Crystal record: Zr3NiGe3 (C2/m)

The starting structure is that of Sc3NiSi3 (C2/m), with Si replaced by Ge, and Sc replaced by Zr.

VASP relaxed the atoms and the lattice in PBE, with PBE PAW potentials (Ni_pv, Ge_d, Zr_sv), a 520 eV cutoff, Gaussian smearing of 0.1 eV and 7×7×2 k-points along the computed cell's own vectors. The spins are collinear and spin–orbit coupling is left out, so no moment has an orbital part. An atom's moment is the part within a sphere round it, so the atoms' moments needn't add up to the cell's.

Computing times, on virtual CPUs of a shared Intel Xeon server
Method | k-points | Work | Runs | Total CPU time
PBE (VASP) | 7×7×2 | 1 cell of 14 atoms, relaxed | 7 | 12 h
A total includes any relaxation, mostly from another method's geometry, and further runs for band edges, spin states, other properties or references, whose cells and meshes can differ.

The PBE formation energy is against the pure elements, each relaxed by the same method, and has no fitted corrections. In a test on known compounds, such values lay typically 0.05 eV per atom from measured enthalpies, and over 0.18 in one case of ten. It doesn't show whether the crystal is stable against other compounds.

The crystal is monoclinic, C2/m (No. 12), with a = 10.038 Å, b = 3.933 Å, c = 13.293 Å, β = 109.8°. These and the sites are of the conventional cell, and the computed one has 14 atoms.

Element | Site | Position | Spin moment in PBE (μB)
Ni | 4i | 0.2359, 0, 0.3899 | 0.00
Ge | 4i | 0.0235, 0, 0.2354 | 0.00
Ge | 4i | 0.1427, 0, 0.5419 | 0.00
Ge | 4i | 0.1235, 0, 0.0757 | 0.00
Zr | 4i | 0.3971, 0, 0.0800 | 0.00
Zr | 4i | 0.5206, 0, 0.3796 | 0.00
Zr | 4i | 0.7425, 0, 0.2288 | 0.00

Property | Method and value
Net spin moment of the 14-atom cell | PBE gives 0.00 μB
Formation energy | PBE gives −0.804 eV/atom
Volume | PBE gives 17.63 Å³ per atom

In PBE the state given has no atom with a moment of 0.1 μB or more, and no gap or one of under 0.1 eV. Its spins started with sizes of 1.5 μB on Ni. The crystal was first relaxed from a start with parallel spins, and two other patterns of signs were then tried at that geometry. Both ended with much the same moments as the first. An order that wasn't tried may lie lower. The relaxation kept the symmetry of the atoms and their starting spins. Any distortions of under 0.02 Å were then averaged out.